Computed properties of Sn2SiGe5C2 (Cm)

This crystal was built from SnSi3C (Cm; itself made from Si by substitution) by replacing 83.3% of the Si by Ge in an ordered pattern.

r2SCAN: meta-GGA DFT (VASP), gave the structure
PBEsol: plane-wave DFT (GPAW), relaxed for itself
PET-OMAD-S: machine-learned potential, relaxed for itself

Computing times, on virtual CPUs of a shared Intel Xeon server
Method | k-points | One run
r2SCAN (VASP) | 9×9×9 | not given
r2SCAN (GPAW) | 9×9×9 | 19 min on 8 CPUs
PBEsol (GPAW) | 9×9×9 | 6.6 min on 8 CPUs
PET-OMAD-S | n/a | under 1 s on 1 CPU
One run is the wall time to compute the 10-atom cell from scratch, at fixed geometry with those k-points, plus any analysis of its bands, orbitals and charges, which differs between methods.

The formation energy's elemental references include diamond-cubic C. The density of states is a broadened average over interpolated bands, and can be 20% or more from the value at the Fermi level itself.

data_Sn2SiGe5C2
_symmetry_space_group_name_H-M 'Cm'
_symmetry_Int_Tables_number 8
_cell_length_a 12.516
_cell_length_b 3.777
_cell_length_c 9.469
_cell_angle_alpha 90
_cell_angle_beta 118.85
_cell_angle_gamma 90
loop_
_atom_site_label
_atom_site_fract_x
_atom_site_fract_y
_atom_site_fract_z
C1 0.9714 0 0.4739
C2 0.2075 0 0.3082
Ge1 0.7989 0 0.6973
Ge2 0.3854 0 0.3639
Ge3 0.63 0 0.1966
Ge4 0.8306 0 0.97
Si1 0.4198 0 0.1327
Ge5 0.9884 0 0.6944
Sn1 0.164 0 0.5129
Sn2 0.604 0 0.9

Property | r2SCAN | PBEsol | PET-OMAD-S
Formation energy (eV/atom) | 0.479 | 0.466 | 0.443
Volume per atom (Å³) | 19.60 | 19.45 | 19.29
Bulk modulus (GPa) | n/a | n/a | 85
Density of states within 0.4 eV of E_F (states/eV per atom) | 0.12 | 0.16 | n/a

It has no band gap in r2SCAN.

At 0 K, PET-OMAD-S finds no imaginary vibration in a supercell of 40 atoms. In r2SCAN it is unstable against its elements.